Relaxed structures: CO2

In CO2 at 6 GPa, every O atom was replaced by S, Se or Te. Each began in the structure of CO2, and the atoms and the lattice relaxed at 6 GPa within its symmetry.

CO2 (Pbcn), at 6 GPa, relaxed in r2SCAN+D3(BJ) (our DFT code):
{"group": "Pbcn", "cell": {"a": 4.364, "b": 5.651, "c": 5.275}, "sites": [["C", "4c", 0, 0.3609, 0.75], ["O", "8d", 0.2239, 0.3625, 0.8675]]}

CO2 (Pbcn), at 6 GPa, relaxed in r2SCAN+D4 (VASP):
{"group": "Pbcn", "cell": {"a": 4.354, "b": 5.648, "c": 5.265}, "sites": [["C", "4c", 0, 0.3607, 0.75], ["O", "8d", 0.2253, 0.3624, 0.8691]]}

CO2 (Pbcn), at 6 GPa, relaxed in HSE06+D3(BJ) (our DFT code):
{"group": "Pbcn", "cell": {"a": 4.39, "b": 5.714, "c": 5.327}, "sites": [["C", "4c", 0, 0.3594, 0.75], ["O", "8d", 0.2211, 0.3609, 0.8663]]}

CO2 (Pbcn), at 6 GPa, relaxed in LDA (SIESTA):
{"group": "Pbcn", "cell": {"a": 4.211, "b": 5.524, "c": 5.034}, "sites": [["C", "4c", 0, 0.3664, 0.75], ["O", "8d", 0.2361, 0.3677, 0.8767]]}

CS2 (Pbcn), at 6 GPa, relaxed in r2SCAN+D3(BJ) (our DFT code):
{"group": "Pbcn", "cell": {"a": 5.288, "b": 6.782, "c": 6.31}, "sites": [["C", "4c", 0, 0.3715, 0.75], ["S", "8d", 0.2471, 0.3674, 0.8805]]}

CS2 (Pbcn), at 6 GPa, relaxed in rVV10 (our DFT code):
{"group": "Pbcn", "cell": {"a": 5.28, "b": 6.776, "c": 6.344}, "sites": [["C", "4c", 0, 0.3719, 0.75], ["S", "8d", 0.2493, 0.3672, 0.8812]]}

CS2 (Pbcn), at 6 GPa, relaxed in r2SCAN+D4 (VASP):
{"group": "Pbcn", "cell": {"a": 5.281, "b": 6.783, "c": 6.31}, "sites": [["C", "4c", 0, 0.3712, 0.75], ["S", "8d", 0.2467, 0.3671, 0.8802]]}

CS2 (Pbcn), at 6 GPa, relaxed in HSE06+D3(BJ) (our DFT code):
{"group": "Pbcn", "cell": {"a": 5.263, "b": 6.74, "c": 6.267}, "sites": [["C", "4c", 0, 0.3715, 0.75], ["S", "8d", 0.2478, 0.3675, 0.8806]]}

CSe2 (Pbcn), at 6 GPa, relaxed in r2SCAN+D3(BJ) (our DFT code):
{"group": "Pbcn", "cell": {"a": 5.516, "b": 7.047, "c": 6.549}, "sites": [["C", "4c", 0, 0.3745, 0.75], ["Se", "8d", 0.244, 0.1345, 0.3901]]}

CSe2 (Pbcn), at 6 GPa, relaxed in rVV10 (our DFT code):
{"group": "Pbcn", "cell": {"a": 5.524, "b": 7.062, "c": 6.592}, "sites": [["C", "4c", 0, 0.3755, 0.75], ["Se", "8d", 0.2415, 0.1354, 0.392]]}

CSe2 (Pbcn), at 6 GPa, relaxed in r2SCAN+D4 (VASP):
{"group": "Pbcn", "cell": {"a": 5.519, "b": 7.058, "c": 6.562}, "sites": [["C", "4c", 0, 0.3742, 0.75], ["Se", "8d", 0.2437, 0.1349, 0.3902]]}

CSe2 (Pbcn), at 6 GPa, relaxed in HSE06+D3(BJ) (our DFT code):
{"group": "Pbcn", "cell": {"a": 5.452, "b": 6.952, "c": 6.457}, "sites": [["C", "4c", 0, 0.3752, 0.75], ["Se", "8d", 0.242, 0.1347, 0.3918]]}

CSe2 (Pbcn), at 6 GPa, relaxed in LDA (SIESTA):
{"group": "Pbcn", "cell": {"a": 5.424, "b": 6.923, "c": 6.41}, "sites": [["C", "4c", 0, 0.381, 0.75], ["Se", "8d", 0.236, 0.1351, 0.398]]}

CTe2 (Ibam), at 6 GPa, relaxed in r2SCAN+D3(BJ) (our DFT code):
{"group": "Ibam", "cell": {"a": 5.829, "b": 7.878, "c": 5.582}, "sites": [["C", "4b", 0, 0.5, 0.25], ["Te", "8j", 0.2238, 0.3699, 0]]}

CTe2 (Ibam), at 6 GPa, relaxed in rVV10 (our DFT code):
{"group": "Ibam", "cell": {"a": 5.784, "b": 8.156, "c": 5.662}, "sites": [["C", "4b", 0, 0.5, 0.25], ["Te", "8j", 0.2281, 0.3704, 0]]}

CTe2 (Ibam), at 6 GPa, relaxed in r2SCAN+D4 (VASP):
{"group": "Ibam", "cell": {"a": 5.857, "b": 7.87, "c": 5.587}, "sites": [["C", "4b", 0, 0.5, 0.25], ["Te", "8j", 0.2231, 0.3701, 0]]}

CTe2 (Ibam), at 6 GPa, relaxed in HSE06+D3(BJ) (our DFT code):
{"group": "Ibam", "cell": {"a": 5.808, "b": 7.554, "c": 5.531}, "sites": [["C", "4b", 0, 0.5, 0.25], ["Te", "8j", 0.2255, 0.37, 0]]}
